La2RhAuC (P4/mmm)

The starting structure is a calculated one from the Alexandria database (agm001611065).

Structure relaxed by r2SCAN in our DFT code. Relaxed separately: the hybrid HSE06 (our DFT code).

Computing times, on virtual CPUs of a shared AMD EPYC server
Method | k-points | One run
r2SCAN (our DFT code) | 7×7×9 | 36 s on 1 CPU
r2SCAN+D3(BJ)+SOC (our DFT code) | 7×7×9 | 58 s on 1 CPU
HSE06 (our DFT code) | 6×6×7 | 51 s on 2 CPUs
HSE12+SOC (our DFT code) | 6×6×7 | 1.9 min on 8 CPUs
PBEsol+DMFT (w2dynamics) | 10×8×8 | not given
One run is the wall time to compute the 5-atom cell from scratch, at fixed geometry with those k-points, plus any analysis of its bands, orbitals and charges, which differs between methods. DMFT's k-points and times are for primitive cells, which can have fewer atoms, and one run covers its bands and all the iterations of its loop.

The formation energy's elemental references include diamond-cubic C. The plasma energy is the unscreened one, from the bands' slopes on the Fermi surface, which was sampled on a fine grid of its own, and not on the k-mesh. It is not the plasmon's energy, which is shifted by transitions between bands. Among metals that have been measured, Drude fits to optical data mostly come within 10% of such values for simple and noble metals. They are up to about 40% lower for transition metals and their compounds, and lower still for strongly correlated ones. The mean over directions is a root mean square. Spin-orbit coupling can matter with Au: in tests on metals with 5d elements, it lowered the plasma energy by 5% typically and 17% at most. The product ρλ of resistivity and mean free path follows from the Fermi surface alone, which was sampled on a fine grid of its own, and not on the k-mesh. It assumes one mean free path λ for all electrons, and gives neither ρ nor λ by itself. The smaller it is, the less resistivity a thin film's or wire's surfaces add. As a guide to real films it is rough: among metals that have been measured, fits to resistivity against thickness match it for some, and are larger for most, at times tenfold. The mean over directions is a harmonic one. Spin-orbit coupling can matter with Au: in tests on W and Pt, it raised ρλ by 10 to 25%. HSE06 tends to make a metal's bands too wide and its moments too large, so a GGA is often nearer to measurement.

Method | Formation energy (eV/atom) | Volume per atom (Å³) | Drude plasma energy (mean over directions), in eV | Resistivity times mean free path, ρλ (mean over directions), in 10⁻¹⁶ Ω m²
r2SCAN | −0.660 | 22.22 | 4.20 | 17.6
HSE06 | −0.645 | 22.11 | n/a | n/a

It has no band gap in r2SCAN. It has none in HSE06 or HSE12+SOC either. VdW-DF2 in the program VASP disagrees on the volume per atom, giving 24.11 Å³. LDA in the program GPAW has no result, as it didn't converge within the allowed steps. Dynamical mean-field theory (PBEsol+DMFT in w2dynamics; U = 4.5 eV and J = 0.67 eV on Rh d; no 4f states) describes the paramagnet at 600 K. Such results depend on U and J. The paramagnet is a Fermi liquid. It has a mass enhancement of 1.0 and no large unscreened d moment.

At 0 K, PBEsol in our DFT code finds an imaginary vibration in a supercell of 80 atoms, which may only come from too few k-points.

The crystal is tetragonal (P4/mmm). Its primitive cell in fractional coordinates:
a, b, c = 5.356, 5.356, 3.873 Å; α, β, γ = 90°, 90°, 90°
C 0 0 0.5
Rh 0 0 0
La 0 0.5 0.5
La 0.5 0 0.5
Au 0.5 0.5 0